Relaxed structures: ZrPd2Sb

Films of ZrPd2Sb with (10-10) faces were cut to different thicknesses. Each has the bulk's composition, and bare surfaces. Indices refer to the conventional cell of the ordered crystal (P63/mmc). The in-plane lattice was held at the bulk's, and all atoms relaxed.

The (10-10) surface of ZrPd2Sb (P63/mmc), 3.8 Å film, relaxed in r2SCAN:
8
Lattice="4.4488 0 0 0 8.7251 0 0 0 15.558" pbc="T T F"
Pd 0 4.513 6.122
Pd 0 8.575 6.122
Zr 0 2.181 7.658
Sb 2.224 0 7.779
Sb 2.224 4.363 7.779
Zr 0 6.544 7.9
Pd 0 0.15 9.436
Pd 0 4.212 9.436

The (10-10) surface of ZrPd2Sb (P63/mmc), 3.8 Å film, relaxed in PBEsol:
8
Lattice="4.43 0 0 0 8.59 0 0 0 15.558" pbc="T T F"
Pd 0 4.882 6.204
Pd 0 8.003 6.204
Zr 0 2.147 7.334
Sb 2.215 0 7.779
Sb 2.215 4.295 7.779
Zr 0 6.442 8.224
Pd 0 0.587 9.354
Pd 0 3.708 9.354

The (10-10) surface of ZrPd2Sb (P63/mmc), 7.7 Å film, relaxed in r2SCAN:
16
Lattice="4.4488 0 0 0 8.7251 0 0 0 19.3951" pbc="T T F"
Pd 0 5.216 6.704
Pd 0 7.872 6.704
Zr 0 2.181 7.09
Sb 2.224 0.188 7.433
Sb 2.224 4.174 7.433
Zr 0 6.544 9.095
Pd 0 0.78 9.351
Pd 0 3.583 9.351
Pd 2.224 5.142 10.044
Pd 2.224 7.945 10.044
Zr 2.224 2.181 10.3
Sb 0 4.551 11.963
Sb 0 8.537 11.963
Zr 2.224 6.544 12.305
Pd 2.224 0.853 12.692
Pd 2.224 3.509 12.692

The (10-10) surface of ZrPd2Sb (P63/mmc), 7.7 Å film, relaxed in PBEsol:
16
Lattice="4.43 0 0 0 8.59 0 0 0 19.3951" pbc="T T F"
Pd 0 5.131 6.722
Pd 0 7.754 6.722
Zr 0 2.147 7.074
Sb 2.215 0.182 7.47
Sb 2.215 4.113 7.47
Zr 0 6.442 9.11
Pd 0 0.755 9.331
Pd 0 3.539 9.331
Pd 2.215 5.05 10.064
Pd 2.215 7.834 10.064
Zr 2.215 2.147 10.285
Sb 0 4.477 11.925
Sb 0 8.408 11.925
Zr 2.215 6.442 12.321
Pd 2.215 0.836 12.673
Pd 2.215 3.459 12.673

The (10-10) surface of ZrPd2Sb (P63/mmc), 11.5 Å film, relaxed in r2SCAN:
24
Lattice="4.4488 0 0 0 8.7251 0 0 0 23.2322" pbc="T T F"
Pd 0 5.222 6.679
Pd 0 7.865 6.679
Zr 0 2.181 6.858
Sb 2.224 0.183 7.445
Sb 2.224 4.18 7.445
Pd 0 0.83 9.119
Pd 0 3.533 9.119
Zr 0 6.544 9.137
Pd 2.224 5.151 10.111
Pd 2.224 7.937 10.111
Zr 2.224 2.181 10.53
Sb 0 0 11.616
Sb 0 4.363 11.616
Zr 2.224 6.544 12.702
Pd 2.224 0.788 13.121
Pd 2.224 3.575 13.121
Zr 0 2.181 14.096
Pd 0 5.192 14.113
Pd 0 7.895 14.113
Sb 2.224 4.545 15.787
Sb 2.224 8.542 15.787
Zr 0 6.544 16.374
Pd 0 0.86 16.553
Pd 0 3.503 16.553

The (10-10) surface of ZrPd2Sb (P63/mmc), 11.5 Å film, relaxed in PBEsol:
24
Lattice="4.43 0 0 0 8.59 0 0 0 23.2322" pbc="T T F"
Pd 0 5.133 6.701
Pd 0 7.752 6.701
Zr 0 2.147 6.866
Sb 2.215 0.183 7.497
Sb 2.215 4.112 7.497
Pd 0 0.805 9.13
Pd 0 3.49 9.13
Zr 0 6.442 9.14
Pd 2.215 5.061 10.13
Pd 2.215 7.824 10.13
Zr 2.215 2.147 10.525
Sb 0 0 11.616
Sb 0 4.295 11.616
Zr 2.215 6.442 12.707
Pd 2.215 0.766 13.103
Pd 2.215 3.529 13.103
Zr 0 2.147 14.092
Pd 0 5.1 14.102
Pd 0 7.785 14.102
Sb 2.215 4.478 15.735
Sb 2.215 8.407 15.735
Zr 0 6.442 16.366
Pd 0 0.838 16.531
Pd 0 3.457 16.531
